Relaxed structures: CaLa2Ga3

In CaLa2Ga3, every Ca atom was replaced by Sr, Y or Ba. Each began in the structure of CaLa2Ga3, and the atoms and the lattice relaxed within its symmetry.

CaLa2Ga3 (P4/mmm), relaxed in BLYP (VASP):
{"group": "P4/mmm", "cell": {"a": 3.791, "c": 11.619}, "sites": [["Ca", "1a", 0, 0, 0], ["Ga", "1d", 0.5, 0.5, 0.5], ["Ga", "2h", 0.5, 0.5, 0.1568], ["La", "2g", 0, 0, 0.3267]]}

CaLa2Ga3 (P4/mmm), relaxed in r2SCAN+SOC (our DFT code):
{"group": "P4/mmm", "cell": {"a": 3.708, "c": 11.353}, "sites": [["Ca", "1a", 0, 0, 0], ["Ga", "1d", 0.5, 0.5, 0.5], ["Ga", "2h", 0.5, 0.5, 0.1537], ["La", "2g", 0, 0, 0.3264]]}

CaLa2Ga3 (P4/mmm), relaxed in OFR2 (VASP):
{"group": "P4/mmm", "cell": {"a": 3.658, "c": 11.231}, "sites": [["Ca", "1a", 0, 0, 0], ["Ga", "1d", 0.5, 0.5, 0.5], ["Ga", "2h", 0.5, 0.5, 0.1556], ["La", "2g", 0, 0, 0.3266]]}

CaLa2Ga3 (P4/mmm), relaxed in LDA (CP2K):
{"group": "P4/mmm", "cell": {"a": 3.593, "c": 11.307}, "sites": [["Ca", "1a", 0, 0, 0], ["Ga", "1d", 0.5, 0.5, 0.5], ["Ga", "2h", 0.5, 0.5, 0.1503], ["La", "2g", 0, 0, 0.3269]]}

SrLa2Ga3 (P4/mmm), relaxed in r2SCAN+SOC (our DFT code):
{"group": "P4/mmm", "cell": {"a": 3.815, "c": 11.4}, "sites": [["Ga", "1d", 0.5, 0.5, 0.5], ["Ga", "2h", 0.5, 0.5, 0.1782], ["La", "2g", 0, 0, 0.3335], ["Sr", "1a", 0, 0, 0]]}

SrLa2Ga3 (P4/mmm), relaxed in OFR2 (VASP):
{"group": "P4/mmm", "cell": {"a": 3.775, "c": 11.263}, "sites": [["Ga", "1d", 0.5, 0.5, 0.5], ["Ga", "2h", 0.5, 0.5, 0.1794], ["La", "2g", 0, 0, 0.3338], ["Sr", "1a", 0, 0, 0]]}

SrLa2Ga3 (P4/mmm), relaxed in HSE06 (our DFT code):
{"group": "P4/mmm", "cell": {"a": 3.834, "c": 11.345}, "sites": [["Ga", "1d", 0.5, 0.5, 0.5], ["Ga", "2h", 0.5, 0.5, 0.1807], ["La", "2g", 0, 0, 0.3328], ["Sr", "1a", 0, 0, 0]]}

YLa2Ga3 (P4/mmm), relaxed in PBEsol (our DFT code):
{"group": "P4/mmm", "cell": {"a": 3.645, "c": 10.985}, "sites": [["Ga", "1d", 0.5, 0.5, 0.5], ["Ga", "2h", 0.5, 0.5, 0.1479], ["La", "2g", 0, 0, 0.3272], ["Y", "1a", 0, 0, 0]]}

YLa2Ga3 (P4/mmm), relaxed in r2SCAN+SOC (our DFT code):
{"group": "P4/mmm", "cell": {"a": 3.703, "c": 11.115}, "sites": [["Ga", "1d", 0.5, 0.5, 0.5], ["Ga", "2h", 0.5, 0.5, 0.146], ["La", "2g", 0, 0, 0.3267], ["Y", "1a", 0, 0, 0]]}

YLa2Ga3 (P4/mmm), relaxed in OFR2 (VASP):
{"group": "P4/mmm", "cell": {"a": 3.655, "c": 11.006}, "sites": [["Ga", "1d", 0.5, 0.5, 0.5], ["Ga", "2h", 0.5, 0.5, 0.1474], ["La", "2g", 0, 0, 0.327], ["Y", "1a", 0, 0, 0]]}

YLa2Ga3 (P4/mmm), relaxed in HSE06 (our DFT code):
{"group": "P4/mmm", "cell": {"a": 3.687, "c": 11.215}, "sites": [["Ga", "1d", 0.5, 0.5, 0.5], ["Ga", "2h", 0.5, 0.5, 0.1479], ["La", "2g", 0, 0, 0.3268], ["Y", "1a", 0, 0, 0]]}

YLa2Ga3 (P4/mmm), relaxed in LDA (CP2K):
{"group": "P4/mmm", "cell": {"a": 3.626, "c": 10.907}, "sites": [["Ga", "1d", 0.5, 0.5, 0.5], ["Ga", "2h", 0.5, 0.5, 0.1455], ["La", "2g", 0, 0, 0.3264], ["Y", "1a", 0, 0, 0]]}

BaLa2Ga3 (P4/mmm), relaxed in PBEsol (our DFT code):
{"group": "P4/mmm", "cell": {"a": 3.788, "c": 11.488}, "sites": [["Ba", "1a", 0, 0, 0], ["Ga", "1d", 0.5, 0.5, 0.5], ["Ga", "2h", 0.5, 0.5, 0.1936], ["La", "2g", 0, 0, 0.34]]}

BaLa2Ga3 (P4/mmm), relaxed in BLYP (VASP):
{"group": "P4/mmm", "cell": {"a": 3.957, "c": 11.933}, "sites": [["Ba", "1a", 0, 0, 0], ["Ga", "1d", 0.5, 0.5, 0.5], ["Ga", "2h", 0.5, 0.5, 0.1959], ["La", "2g", 0, 0, 0.34]]}

BaLa2Ga3 (P4/mmm), relaxed in r2SCAN+SOC (our DFT code):
{"group": "P4/mmm", "cell": {"a": 3.873, "c": 11.612}, "sites": [["Ba", "1a", 0, 0, 0], ["Ga", "1d", 0.5, 0.5, 0.5], ["Ga", "2h", 0.5, 0.5, 0.1955], ["La", "2g", 0, 0, 0.3396]]}

BaLa2Ga3 (P4/mmm), relaxed in HSE06 (our DFT code):
{"group": "P4/mmm", "cell": {"a": 3.876, "c": 11.622}, "sites": [["Ba", "1a", 0, 0, 0], ["Ga", "1d", 0.5, 0.5, 0.5], ["Ga", "2h", 0.5, 0.5, 0.1967], ["La", "2g", 0, 0, 0.3384]]}

BaLa2Ga3 (P4/mmm), held on the lattice of CaLa2Ga3, relaxed in r2SCAN (our DFT code):
{"group": "P4/mmm", "cell": {"a": 3.711, "c": 11.338}, "sites": [["Ba", "1a", 0, 0, 0], ["Ga", "1d", 0.5, 0.5, 0.5], ["Ga", "2h", 0.5, 0.5, 0.1909], ["La", "2g", 0, 0, 0.3385]]}

BaLa2Ga3 (P4/mmm), held on the lattice of CaLa2Ga3, relaxed in PBEsol (our DFT code):
{"group": "P4/mmm", "cell": {"a": 3.623, "c": 11.363}, "sites": [["Ba", "1a", 0, 0, 0], ["Ga", "1d", 0.5, 0.5, 0.5], ["Ga", "2h", 0.5, 0.5, 0.1884], ["La", "2g", 0, 0, 0.3392]]}

BaLa2Ga3 (P4/mmm), held on the lattice of CaLa2Ga3, relaxed in r2SCAN+SOC (our DFT code):
{"group": "P4/mmm", "cell": {"a": 3.708, "c": 11.353}, "sites": [["Ba", "1a", 0, 0, 0], ["Ga", "1d", 0.5, 0.5, 0.5], ["Ga", "2h", 0.5, 0.5, 0.1908], ["La", "2g", 0, 0, 0.3386]]}

BaLa2Ga3 (P4/mmm), held on the lattice of CaLa2Ga3, relaxed in OFR2 (VASP):
{"group": "P4/mmm", "cell": {"a": 3.659, "c": 11.237}, "sites": [["Ba", "1a", 0, 0, 0], ["Ga", "1d", 0.5, 0.5, 0.5], ["Ga", "2h", 0.5, 0.5, 0.1898], ["La", "2g", 0, 0, 0.3386]]}

BaLa2Ga3 (P4/mmm), held on the lattice of CaLa2Ga3, relaxed in HSE06 (our DFT code):
{"group": "P4/mmm", "cell": {"a": 3.705, "c": 11.469}, "sites": [["Ba", "1a", 0, 0, 0], ["Ga", "1d", 0.5, 0.5, 0.5], ["Ga", "2h", 0.5, 0.5, 0.1921], ["La", "2g", 0, 0, 0.3382]]}
